Relaxed structures: In7GaSe8

The amount of P in In7GaSe8 was varied, by putting it in place of one Se atom (site 8 of 8) in cells of 32 and 16 atoms. In each cell the atoms and the lattice relaxed.

In7GaSe8 (Pm), relaxed in LDA (SIESTA):
{"group": "Pm", "cell": {"a": 6.861, "b": 3.956, "c": 16.194, "beta": 90.07}, "sites": [["Ga", "1a", 0.1622, 0, 0.6641], ["In", "1a", 0.164, 0, 0.8247], ["In", "1a", 0.8345, 0, 0.1659], ["In", "1a", 0.8346, 0, 0.3358], ["In", "1b", 0.3341, 0.5, 0.1656], ["In", "1b", 0.3346, 0.5, 0.3349], ["In", "1b", 0.6666, 0.5, 0.8352], ["In", "1b", 0.6684, 0.5, 0.6665], ["Se", "1a", 0.1672, 0, 0.085], ["Se", "1a", 0.1689, 0, 0.4159], ["Se", "1a", 0.8395, 0, 0.9127], ["Se", "1a", 0.8477, 0, 0.5888], ["Se", "1b", 0.3176, 0.5, 0.5949], ["Se", "1b", 0.3258, 0.5, 0.9083], ["Se", "1b", 0.667, 0.5, 0.4164], ["Se", "1b", 0.6672, 0.5, 0.0852]]}

P substituting for Se (site 8 of 8) in In7GaSe8 (Pm), 6.25% P, relaxed in PBE+D3(BJ) (VASP):
32
Lattice="0 -8.0326 0 6.9667 -4.0163 0.0022 0.0051 4.0163 16.3692" pbc="T T T"
Se 5.845 -8.015 1.506
P 2.252 -6.024 1.518
Se 5.845 -4.033 1.506
Se 2.258 -2.008 1.575
In 4.501 -6.024 2.612
In 4.643 -10.041 2.672
In 1.209 -7.924 2.8
In 1.209 -4.125 2.8
In 4.662 -6.024 5.405
In 4.665 -2.008 5.45
Ga 1.133 -4.018 5.46
Ga 1.133 0.002 5.46
Se 2.223 -6.024 6.576
Se 2.217 -2.008 6.572
Se 5.911 -8.024 6.677
Se 5.911 -4.025 6.677
Se 4.651 -6.024 9.608
Se 1.178 -4.018 9.6
Se 4.656 -2.008 9.596
Se 1.178 0.002 9.6
In 5.822 -8.034 10.894
In 2.331 -6.024 10.904
In 5.822 -4.015 10.894
In 2.336 -2.008 10.893
In 5.824 -4.012 13.692
In 2.332 -2.008 13.686
In 5.824 -0.005 13.692
In 2.324 2.008 13.698
Se 4.655 -6.024 14.967
Se 1.175 -4.007 14.988
Se 4.648 -2.008 14.978
Se 1.175 -0.009 14.988

P substituting for Se (site 8 of 8) in In7GaSe8 (Pm), 6.25% P, relaxed in LDA (SIESTA):
32
Lattice="0 -7.9453 0 6.8937 -3.9726 0.0039 0.0092 3.9726 15.9582" pbc="T T T"
Se 5.789 -7.923 1.434
P 2.228 -5.959 1.434
Se 5.789 -3.994 1.434
Se 2.23 -1.986 1.492
In 4.448 -5.959 2.545
In 4.593 -9.932 2.592
In 1.201 -7.835 2.726
In 1.201 -4.083 2.726
In 4.608 -5.959 5.289
Ga 1.126 -3.975 5.34
In 4.612 -1.986 5.328
Ga 1.126 0.002 5.34
Se 2.196 -5.959 6.467
Se 2.192 -1.986 6.461
Se 5.85 -7.937 6.555
Se 5.85 -3.981 6.555
Se 4.601 -5.959 9.317
Se 1.168 -3.979 9.309
Se 4.609 -1.986 9.3
Se 1.168 0.006 9.309
In 5.762 -7.947 10.603
In 2.31 -5.959 10.621
In 5.762 -3.971 10.603
In 2.313 -1.986 10.595
In 2.315 -1.986 13.341
In 5.77 -3.969 13.358
In 5.77 -0.004 13.358
In 2.305 1.986 13.371
Se 4.612 -5.959 14.637
Se 4.602 -1.986 14.642
Se 1.17 -3.957 14.656
Se 1.17 -0.015 14.656

P substituting for Se (site 8 of 8) in In7GaSe8 (Pm), 12.5% P, relaxed in PBE+D3(BJ) (VASP):
16
Lattice="0 -4.0279 0 -6.976 0 0.0009 0.002 0 -16.2391" pbc="T T T"
Se -1.155 0 -14.742
P -4.785 -2.014 -14.644
In -2.482 -2.014 -13.703
In -5.766 0 -13.525
In -2.297 -2.014 -10.906
Ga -5.832 0 -10.833
Se -4.745 -2.014 -9.738
Se -1.055 0 -9.645
Se -2.303 -2.014 -6.707
Se -5.784 0 -6.717
In -4.63 -2.014 -5.417
In -1.131 0 -5.418
In -4.633 -2.014 -2.623
In -1.119 0 -2.62
Se -2.303 -2.014 -1.355
Se -5.772 0 -1.313

P substituting for Se (site 8 of 8) in In7GaSe8 (Pm), 12.5% P, relaxed in LDA (SIESTA):
16
Lattice="0 -3.9832 0 -6.899 0 0.0082 0.0193 0 -15.8607" pbc="T T T"
Se -1.135 0 -14.427
P -4.731 -1.992 -14.332
In -2.451 -1.992 -13.379
In -5.697 0 -13.196
In -2.27 -1.992 -10.629
Ga -5.759 0 -10.558
Se -4.687 -1.992 -9.454
Se -1.036 0 -9.371
Se -2.266 -1.992 -6.603
Se -5.709 0 -6.608
In -4.565 -1.992 -5.308
In -1.106 0 -5.311
In -4.569 -1.992 -2.562
In -1.096 0 -2.555
Se -2.268 -1.992 -1.285
Se -5.692 0 -1.241
